Relaxed structures: Si2GeSn

A uniaxial stress strained Si2GeSn along [100]. Positive strain is tensile. Indices refer to the conventional cell of the ordered crystal (Pmma). The atoms and the rest of the lattice relaxed, so that the only stress is the imposed one.

Si2GeSn (Pmma), relaxed in LDA (VASP):
{"group": "Pmma", "cell": {"a": 4.001, "b": 4.056, "c": 11.514}, "sites": [["Ge", "2f", 0.25, 0.5, 0.718], ["Si", "2e", 0.25, 0, 0.0563], ["Si", "2f", 0.25, 0.5, 0.1659], ["Sn", "2e", 0.25, 0, 0.5806]]}

Si2GeSn (Pmma), -0.8% uniaxial strain along [100], relaxed in LDA (VASP):
{"group": "Pmma", "cell": {"a": 3.969, "b": 4.06, "c": 11.555}, "sites": [["Ge", "2f", 0.25, 0.5, 0.7178], ["Si", "2e", 0.25, 0, 0.0566], ["Si", "2f", 0.25, 0.5, 0.1655], ["Sn", "2e", 0.25, 0, 0.5812]]}

Si2GeSn (Pmma), +0.8% uniaxial strain along [100], relaxed in LDA (VASP):
{"group": "Pmma", "cell": {"a": 4.033, "b": 4.052, "c": 11.48}, "sites": [["Ge", "2f", 0.25, 0.5, 0.7183], ["Si", "2e", 0.25, 0, 0.056], ["Si", "2f", 0.25, 0.5, 0.1662], ["Sn", "2e", 0.25, 0, 0.5802]]}

Si2GeSn (Pmma), +1.6% uniaxial strain along [100], relaxed in LDA (VASP):
{"group": "Pmma", "cell": {"a": 4.065, "b": 4.045, "c": 11.451}, "sites": [["Ge", "2f", 0.25, 0.5, 0.7185], ["Si", "2e", 0.25, 0, 0.0556], ["Si", "2f", 0.25, 0.5, 0.1668], ["Sn", "2e", 0.25, 0, 0.5795]]}

Si2GeSn (Pmma), +1.6% uniaxial strain along [100], other dimensions held, relaxed in LDA (VASP):
{"group": "Pmma", "cell": {"a": 4.065, "b": 4.056, "c": 11.514}, "sites": [["Ge", "2f", 0.25, 0.5, 0.7182], ["Si", "2e", 0.25, 0, 0.0558], ["Si", "2f", 0.25, 0.5, 0.1667], ["Sn", "2e", 0.25, 0, 0.5796]]}
